Relaxed structures: PtSe2

Sheets with different numbers of (0001) layers were taken from layered PtSe2, stacked as in the bulk. Each sheet stands free in vacuum, and its atoms and in-plane lattice relaxed.

A sheet of PtSe2 (P-3m1), 4 layers, relaxed in rev-vdW-DF2 (Quantum ESPRESSO):
12
Lattice="3.7561 0 0 -1.878 3.2529 0 0 0 30.5075" pbc="T T F"
Se 0 2.169 6.282
Pt 0 0 7.6
Se 1.878 1.084 8.892
Se 0 2.169 11.402
Pt 0 0 12.708
Se 1.878 1.084 14.012
Se 0 2.169 16.495
Pt 0 0 17.8
Se 1.878 1.084 19.105
Se 0 2.169 21.616
Pt 0 0 22.907
Se 1.878 1.084 24.225
